Orthorhombic Ag2Cu2Pd from first principles

Ag2Cu2Pd was built from Au2Cu3 (I4/mmm) by replacing Au by Ag, then replacing 33.3% of the Cu by Pd in an ordered pattern.

Method
r2SCAN: meta-GGA DFT (VASP), gave the structure
PBEsol: plane-wave DFT (VASP), relaxed for itself
SevenNet-0: machine-learned potential, relaxed for itself

Computing times, on virtual CPUs of a shared Intel Xeon server
Method | k-points | One run
r2SCAN (VASP) | 8×8×8 | 3.9 min on 16 CPUs
PBEsol (VASP) | 8×8×8 | 3.5 min on 6 CPUs
SevenNet-0 | n/a | under 1 s on 1 CPU
One run is the wall time to compute the 10-atom cell from scratch, at fixed geometry with those k-points, plus any analysis of its bands, orbitals and charges, which differs between methods.

The density of states is a broadened average over interpolated bands, and can be 20% or more from the value at the Fermi level itself.

Properties
Property | r2SCAN | PBEsol | SevenNet-0
Formation energy (eV/atom) | −0.002 | −0.002 | −0.004
Volume per atom (Å³) | 14.54 | 14.14 | 14.98
Bulk modulus (GPa) | n/a | n/a | 121
Density of states within 0.4 eV of E_F (states/eV per atom) | 0.29 | 0.30 | n/a

It has no band gap in r2SCAN.

Stability
At 0 K, SevenNet-0 finds no imaginary vibration in a supercell of 40 atoms. Its r2SCAN energy of mixing from Ag2Cu3 and Ag2Pd3 in the I4/mmm structure is −54 meV/atom.

Structure
data_Ag2Cu2Pd
_symmetry_space_group_name_H-M 'Amm2'
_symmetry_Int_Tables_number 38
_cell_length_a 3.905
_cell_length_b 3.912
_cell_length_c 19.034
_cell_angle_alpha 90
_cell_angle_beta 90
_cell_angle_gamma 90
loop_
_atom_site_label
_atom_site_fract_x
_atom_site_fract_y
_atom_site_fract_z
Pd1 0 0 0.9986
Cu1 0.5 0 0.4989
Cu2 0 0 0.2087
Pd2 0.5 0 0.7088
Cu3 0.5 0 0.2951
Cu4 0 0 0.7955
Ag1 0 0 0.394
Ag2 0.5 0 0.8935
Ag3 0.5 0 0.1036
Ag4 0 0 0.6033